Relaxed structures: AuZn

The crystal structure of AuZn was changed from P63/mmc to CuPt type or CsCl type. The composition was held, and the atoms and the lattice relaxed within each structure's symmetry.

AuZn (R-3m), unstable to distortion according to a learned potential, relaxed in PBEsol (VASP):
{"group": "R-3m", "cell": {"a": 2.884, "c": 12.993}, "sites": [["Au", "3b", 0, 0, 0.5], ["Zn", "3a", 0, 0, 0]]}
